Relaxed structures: LiGaO2

One point defect at a time was put into LiGaO2: Li vacancy; Li-on-Ga antisite; H interstitial. The perfect cell has 28 atoms. Its lattice was held, and the atoms relaxed.

LiGaO2 (R-3m), relaxed in LDA (Quantum ESPRESSO):
{"group": "R-3m", "cell": {"a": 2.884, "c": 14.17}, "sites": [["Ga", "3b", 0, 0, 0.5], ["Li", "3a", 0, 0, 0], ["O", "6c", 0, 0, 0.2427]]}

A neutral Li vacancy in LiGaO2 (R-3m), 28-atom cell, spin-polarized, relaxed in LDA (Quantum ESPRESSO):
{"group": "R-3", "cell": {"a": 7.631, "c": 14.17}, "sites": [["Ga", "3b", 0, 0, 0.5], ["Ga", "18f", 0.0496, 0.2363, 0.1626], ["Li", "18f", 0.0499, 0.2433, 0.6674], ["O", "6c", 0, 0, 0.24], ["O", "18f", 0.0461, 0.2368, 0.4235], ["O", "18f", 0.0498, 0.2476, 0.9079]]}

A neutral Li-on-Ga antisite in LiGaO2 (R-3m), 28-atom cell, spin-polarized, relaxed in LDA (Quantum ESPRESSO):
{"group": "R-3", "cell": {"a": 7.631, "c": 14.17}, "sites": [["Ga", "18f", 0.05, 0.2428, 0.1666], ["Li", "3a", 0, 0, 0], ["Li", "3b", 0, 0, 0.5], ["Li", "18f", 0.0478, 0.2303, 0.6634], ["O", "6c", 0, 0, 0.242], ["O", "18f", 0.0466, 0.2372, 0.9094], ["O", "18f", 0.0505, 0.248, 0.4217]]}

A neutral H interstitial in LiGaO2 (R-3m), 28-atom cell, relaxed in LDA (Quantum ESPRESSO):
{"group": "R3", "cell": {"a": 7.631, "c": 14.17}, "sites": [["Ga", "3a", 0, 0, 0.0702], ["Ga", "9b", 0.0465, 0.2366, 0.7366], ["Ga", "9b", 0.1363, 0.7161, 0.0708], ["H", "3a", 0, 0, 0.2485], ["Li", "3a", 0, 0, 0.5683], ["Li", "9b", 0.054, 0.2788, 0.236], ["Li", "9b", 0.1372, 0.7029, 0.5704], ["O", "3a", 0, 0, 0.3204], ["O", "3a", 0, 0, 0.8136], ["O", "9b", 0.0458, 0.2369, 0.9927], ["O", "9b", 0.0486, 0.2345, 0.4774], ["O", "9b", 0.1432, 0.7142, 0.3253], ["O", "9b", 0.1475, 0.7176, 0.8154]]}
